Monoclinic NaLi3V4O12 from first principles

The starting structure is Materials Project mp-1220781.

Method
VASP relaxed the atoms and the lattice in PBE+U, with PBE PAW potentials (Li_sv, O, Na_pv, V_pv), a 520 eV cutoff, Gaussian smearing of 0.05 eV, U = 3.25 eV on V d and 3×3×5 k-points along the computed cell's own vectors. r2SCAN was run once at that geometry, with no U, from the same starting spins. The spins are collinear and spin–orbit coupling is left out, so no moment has an orbital part. An atom's moment is the part within a sphere round it, so the atoms' moments needn't add up to the cell's.

Computing times, on virtual CPUs of a shared server
Method | k-points | Work | Runs | Total CPU time
PBE+U (VASP) | 3×3×5 | 1 cell of 20 atoms, relaxed | 4 | 71 min
r2SCAN (VASP) | 3×3×5 | 1 cell of 20 atoms, fixed geometry | 1 | 43 min
A total includes any relaxation, mostly from another method's geometry, and further runs for band edges, spin states, other properties or references, whose cells and meshes can differ.

The atoms moved far, or the cell changed much in shape, as it relaxed. So its bonds may not be those of the starting structure. The PBE+U formation energy is against the pure elements, each relaxed by the same method but with no U on V. It includes the fitted corrections of Wang et al. (2021) that the Materials Project uses: −0.687 eV for each O and −1.700 eV for each V. In a test on known compounds, such values lay typically 0.05 eV per atom from measured enthalpies, and over 0.18 in one case of ten. It doesn't show whether the crystal is stable against other compounds.

Structure
The crystal is monoclinic, C2 (No. 5), with a = 11.368 Å, b = 11.891 Å, c = 5.821 Å, β = 120.6°. These and the sites are of the conventional cell, and the computed one has 20 atoms.

Element | Site | Position | Spin moment in PBE+U (μB) | Spin moment in r2SCAN (μB)
Li | 2b | 0, 0.2478, 1/2 | 0.00 | 0.00
Li | 2a | 0, 0.7532, 0 | 0.00 | 0.00
Li | 2b | 0, 0.7535, 1/2 | 0.00 | 0.00
O | 4c | 0.1172, 0.3299, 0.8259 | 0.00 | 0.00
O | 4c | 0.1026, 0.6703, 0.3516 | 0.00 | 0.00
O | 4c | 0.2404, 0.0189, 0.2139 | 0.00 | 0.00
O | 4c | 0.2282, 0.4812, 0.2547 | 0.00 | 0.00
O | 4c | 0.3965, 0.3361, 0.1469 | 0.00 | 0.00
O | 4c | 0.1179, 0.1640, 0.4112 | 0.00 | 0.00
Na | 2a | 0, 0.2448, 0 | 0.00 | 0.00
V | 4c | 0.2524, 0.4144, 0.0025 | 0.00 | 0.00
V | 4c | 0.2586, 0.0857, 0.5094 | 0.00 | 0.00

Results
Net spin moment of the 20-atom cell: PBE+U gives 0.00 μB, r2SCAN gives 0.00 μB
Formation energy: PBE+U gives −2.422 eV/atom
Volume: PBE+U gives 16.94 Å³ per atom

In PBE+U the state given has no atom with a moment of 0.1 μB or more, and a gap at the computed k-points. Its spins started with sizes of 3 μB on V. The crystal was first relaxed from a start with parallel spins, and two other patterns of signs were then tried at that geometry. Both ended with much the same moments as the first. An order that wasn't tried may lie lower. The relaxation kept the symmetry of the atoms and their starting spins. Any distortions of under 0.02 Å were then averaged out.